Crystal record: Lu2Sc2InN5 (R3m)

This crystal was derived from Y2Sc2InN5 (R3m; itself made from ScN by substitution) by replacing Y by Lu.

How was it computed?
The geometry is from r2SCAN (our DFT code, 500 eV cutoff) under symmetry constraints. Single-point runs followed with the hybrid HSE06 (VASP).

Computing times, on virtual CPUs of a shared AMD EPYC server
Method | k-points | One run
r2SCAN (our DFT code) | 8×8×8 | 88 s on 1 CPU
r2SCAN+D3(BJ) (our DFT code) | 8×8×8 | 66 s on 1 CPU
HISS (our DFT code) | 5×5×5 | 86 s on 2 CPUs
HSE06 (VASP) | 5×5×5 | not given
One run is the wall time to compute the 10-atom cell from scratch, at fixed geometry with those k-points, plus any analysis of its bands, orbitals and charges, which differs between methods.

For the thermal conductivity, force constants were fitted to randomly displaced supercells, with k-meshes of their own, for the phonons' Boltzmann equation with three-phonon, four-phonon and isotope scattering. The crystal is perfect, ordered and at its 0 K volume, and conduction and scattering by electrons are left out. With r2SCAN or PBEsol, half of about 90 measured crystals came within a fifth and nine in ten within a factor of 2, not counting the softest and most anharmonic, for which no value is given. Heat that tunnels between modes is added, by Wigner's formula. A random alloy can conduct several times less than an ordered one, and tens of times less if its masses differ widely. A learned potential lacks long-range dipole forces, and is typically 10 to 25% from DFT.

What does the calculation predict?
Property | Method and value
Band gap (eV) | r2SCAN gives 0.78, HSE06 gives 1.47
Formation energy (eV/atom) | r2SCAN gives −1.670
Volume per atom (Å³) | r2SCAN gives 12.40
Mean lattice thermal conductivity at 300 K (W/(m K)) | r2SCAN gives 10.36

In r2SCAN the gap is indirect; the valence edge is mainly N p; the conduction edge is mainly Sc d and Lu d. The hybrid HISS in our DFT code disagrees on the band gap, giving 1.99 eV. PBEsol in our DFT code disagrees on the band gap, giving 0.32 eV. Local-orbital rev-vdW-DF2 in the program CP2K has no result, as it failed a test of convergence.

What is known of its stability?
At 0 K, r2SCAN finds no imaginary vibration at the zone centre.

Where are the atoms?
The crystal is trigonal (R3m). Its primitive cell in JSON:
{"lattice_angstrom": [[-3.284, 0.0, 0.0], [1.642, -2.844, 0.0], [1.642, 0.948, 13.2734]], "species": ["N", "N", "N", "N", "N", "Sc", "Sc", "Lu", "Lu", "In"], "fractional": [[0.4027, 0.7013, 0.104], [0.2055, 0.1028, 0.3083], [0.9989, 0.4994, 0.4983], [0.7946, 0.8973, 0.6918], [0.5995, 0.2998, 0.8993], [0.6005, 0.8003, 0.4008], [0.3961, 0.1981, 0.5942], [0.0021, 0.001, 0.0031], [0.1964, 0.5982, 0.7947], [0.8037, 0.4018, 0.2055]]}